Orthorhombic CdSc2S4 from first principles

CdSc2S4 was built from CdAl2S4 (I-4) by replacing Al by Sc, then rearranging the Sc and Cd atoms into a pattern of space group Ama2.

How was it computed?
VASP relaxed the cell in LDA, with PBE PAW potentials (S, Sc_sv, Cd), a 450 eV cutoff, Gaussian smearing of 0.02 eV. That geometry also served for the hybrid HSE06 (VASP). A copy was also relaxed with the machine-learned potential MACE-MPA-0.

Computing times, on virtual CPUs of a shared server
Method | k-points | One run
LDA (VASP) | 4×4×3 | 3.6 min on 2 CPUs
r2SCAN (VASP) | 4×4×3 | 3.3 min on 8 CPUs
HSE06 (VASP) | 2×2×2 | 4.6 min on 8 CPUs
MACE-MPA-0 | n/a | 1.4 s on 1 CPU
One run is the wall time to compute the 14-atom cell from scratch, at fixed geometry with those k-points, plus any analysis of its bands, orbitals and charges, which differs between methods.

An atom moved by 1.5 Å as the cell relaxed, so its bonds may not be those that it was built with. The formation energy's elemental references include the S8 molecule.

Where are the atoms?
data_CdSc2S4
_symmetry_space_group_name_H-M 'Ama2'
_symmetry_Int_Tables_number 40
_cell_length_a 7.449
_cell_length_b 7.814
_cell_length_c 10.202
_cell_angle_alpha 90
_cell_angle_beta 90
_cell_angle_gamma 90
loop_
_atom_site_label
_atom_site_fract_x
_atom_site_fract_y
_atom_site_fract_z
Sc1 0.25 0.0608 0.782
Sc2 0 0 0.3985
Cd1 0 0 0.0665
S1 0.25 0.4684 0.0567
S2 0.75 0.0859 0.2172
S3 0.0396 0.3125 0.3645

What is known of its stability?
At 0 K, MACE-MPA-0 finds no imaginary vibration in a supercell of 56 atoms.

What does the calculation predict?
Property | LDA | HSE06 | MACE-MPA-0
Band gap (eV) | 1.66 | 2.85 | n/a
Formation energy (eV/atom) | −1.491 | n/a | −1.382
Volume per atom (Å³) | 21.21 | n/a | 22.99
Bulk modulus (GPa) | n/a | n/a | 59

In LDA the gap is indirect; the valence edge is mainly S p; the conduction edge is mainly Sc d.

What has been measured?
A sample of this composition has been made, with a cell that fits Fd-3m (quoted by Brik et al., 2014).